Trigonal Bi2SSeTe from first principles

Bi2SSeTe was derived from Sb2SSeTe (R3m; itself made from Sb2Te3 by substitution) by replacing Sb by Bi.

PBE+D3(BJ): plane-wave DFT (GPAW), gave the structure
HSE06: hybrid DFT (our DFT code), at the PBE+D3(BJ) geometry
PET-OMAD-S+D3(BJ): machine-learned potential, relaxed for itself

Computing times, on virtual CPUs of a shared Intel Xeon (Granite Rapids) server
Method | k-points | One run
PBE+D3(BJ) (GPAW) | 10×10×10 | not given
r2SCAN+D4 (our DFT code) | 10×10×10 | 3.6 min on 1 CPU
HSE06 (our DFT code) | 6×6×6 | 2.8 min on 4 CPUs
PET-OMAD-S+D3(BJ) | n/a | 1.6 s on 1 CPU
One run is the wall time to compute the 5-atom cell from scratch, at fixed geometry with those k-points, plus any analysis of its bands, orbitals and charges, which differs between methods.

Spin-orbit coupling is left out of the properties listed below, though the crystal holds Bi and Te. The formation energy's elemental references include the S8 molecule.

data_Bi2SSeTe
_symmetry_space_group_name_H-M 'R3m'
_symmetry_Int_Tables_number 160
_cell_length_a 4.186
_cell_length_b 4.186
_cell_length_c 28.579
_cell_angle_alpha 90
_cell_angle_beta 90
_cell_angle_gamma 120
loop_
_atom_site_label
_atom_site_fract_x
_atom_site_fract_y
_atom_site_fract_z
S1 0 0 0.2107
Se1 0 0 0.7936
Bi1 0 0 0.4065
Bi2 0 0 0.5912
Te1 0 0 0.9981

Method | Band gap (eV) | Formation energy (eV/atom) | Volume per atom (Å³) | Bulk modulus (GPa)
PBE+D3(BJ) | 0.79 | −0.326 | 28.91 | n/a
HSE06 | 1.29 | n/a | n/a | n/a
PET-OMAD-S+D3(BJ) | n/a | −0.328 | 27.30 | 47

In PBE+D3(BJ) the gap is direct; the valence edge is mainly Se p and S p; the conduction edge is mainly Bi p.

At 0 K, PET-OMAD-S+D3(BJ) finds no imaginary vibration in a supercell of 80 atoms.